Tetragonal Ti2RuAl from first principles

This crystal was derived from Ti2RuCo (P4/mmm; itself made from RuAl by substitution) by replacing Co by Al.

How was it computed?
VASP relaxed the cell in PBEsol, with PBE PAW potentials (Al, Ti_sv, Ru_pv), a 500 eV cutoff, Gaussian smearing of 0.1 eV. A copy was also relaxed with the machine-learned potential PET-OMat-S.

Computing times, on virtual CPUs of a shared server
Method | k-points | One run
PBEsol (VASP) | 13×13×7 | 78 s on 1 CPU
PET-OMat-S | n/a | under 1 s on 1 CPU
One run is the wall time to compute the 4-atom cell from scratch, at fixed geometry with those k-points, plus any analysis of its bands, orbitals and charges, which differs between methods.

The plasma energy is the unscreened one, from the bands' slopes on the Fermi surface, which was sampled on a fine grid of its own, and not on the k-mesh. It is not the plasmon's energy, which is shifted by transitions between bands. Among metals that have been measured, Drude fits to optical data mostly come within 10% of such values for simple and noble metals. They are up to about 40% lower for transition metals and their compounds, and lower still for strongly correlated ones. The mean over directions is a root mean square. The product ρλ of resistivity and mean free path follows from the Fermi surface alone, which was sampled on a fine grid of its own, and not on the k-mesh. It assumes one mean free path λ for all electrons, and gives neither ρ nor λ by itself. The smaller it is, the less resistivity a thin film's or wire's surfaces add. As a guide to real films it is rough: among metals that have been measured, fits to resistivity against thickness match it for some, and are larger for most, at times tenfold. The mean over directions is a harmonic one, and can be far from the value in any one direction: here the values in the basal plane and along c differ by a factor of up to 1.6.

Where are the atoms?
The crystal is tetragonal (P4/mmm). Its primitive cell in extended XYZ format, in Å:
4
Lattice="3.1119 0 0 0 3.1119 0 0 0 6.1526" pbc="T T T"
Ti 0 0 4.522
Ti 0 0 1.63
Al 1.556 1.556 0
Ru 1.556 1.556 3.076

What is known of its stability?
At 0 K, PBEsol finds no imaginary vibration at the zone centre.

What does the calculation predict?
Method | Formation energy (eV/atom) | Volume per atom (Å³) | Drude plasma energy (mean over directions), in eV | Resistivity times mean free path, ρλ (mean over directions), in 10⁻¹⁶ Ω m²
PBEsol | −0.501 | 14.90 | 3.61 | 10.96
PET-OMat-S | −0.503 | 15.36 | n/a | n/a

It has no band gap in PBEsol, and the states at the Fermi level are mainly Ti d and Ru d.